Trigonal InB3P2As2 from first principles

InB3P2As2 was built from AlB3P2As2 (P3m1; itself made from BP by substitution) by replacing Al by In.

We optimised the atoms and lattice with plane-wave r2SCAN in our DFT code, keeping the symmetry. For comparison we relaxed it with PBEsol (our DFT code).

Computing times, on virtual CPUs of a shared AMD EPYC server
Method | k-points | One run
r2SCAN (our DFT code) | 13×13×3 | 80 s on 1 CPU
PBEsol (our DFT code) | 13×13×3 | 38 s on 1 CPU
r2SCAN+D3(BJ)-ATM+SOC (our DFT code) | 13×13×3 | 2.7 min on 1 CPU
rMS-RPBEl (VASP) | 13×13×3 | not given
HSE06 (our DFT code) | 11×11×3 | 1.7 min on 4 CPUs
RPA@r2SCAN (VASP) | n/a | not given
One run is the wall time to compute the 8-atom cell from scratch, at fixed geometry with those k-points, plus any analysis of its bands, orbitals and charges, which differs between methods. The RPA's time for a cell covers about twenty starts of its program, on the primitive cell and several k-meshes, which count as one run.

An atom moved by 1.0 Å as the cell relaxed, so its bonds may not be those that it was built with. The cell's proportions changed by 29% as it relaxed. A machine-learned potential finds that this structure, once disturbed, distorts and gains at least 43 meV per atom. The formation energy's elemental references include orthorhombic P. The density of states is a broadened average over interpolated bands, and can be 20% or more from the value at the Fermi level itself.

data_InB3P2As2
_symmetry_space_group_name_H-M 'P3m1'
_symmetry_Int_Tables_number 156
_cell_length_a 3.192
_cell_length_b 3.192
_cell_length_c 14.503
_cell_angle_alpha 90
_cell_angle_beta 90
_cell_angle_gamma 120
loop_
_atom_site_label
_atom_site_fract_x
_atom_site_fract_y
_atom_site_fract_z
B1 0 0 0.9331
B2 0.3333 0.6667 0.7506
B3 0 0 0.5694
In1 0.3333 0.6667 0.3181
P1 0.3333 0.6667 0.8873
P2 0 0 0.7037
As1 0.3333 0.6667 0.512
As2 0 0 0.0759

At 0 K, r2SCAN finds no imaginary vibration at the zone centre, though PBEsol finds almost no stiffness against one strain. The RPA's numerical error is about 5 meV per atom in a crystal with a clear gap and 15 in one without, or at times three times that, so it doesn't resolve smaller differences. In RPA@r2SCAN (VASP), at the r2SCAN geometry, this crystal's formation energy from the elements is −0.150 eV/atom.

Method | Formation energy (eV/atom) | Volume per atom (Å³) | Density of states at E_F (states/eV per atom) | Highest phonon at Γ (cm⁻¹)
r2SCAN | −0.146 | 16.00 | 0.16 | 771
PBEsol | −0.109 | 15.48 | 0.17 | 773

It has no band gap in r2SCAN, and the states at the Fermi level are mainly As p and B p. It has none in HSE06 either. The tight-binding model GFN1-xTB has no result, as it relaxes the crystal to another structure. The machine-learned potential SevenNet-l3i5 has no result, as it relaxes the crystal to another structure.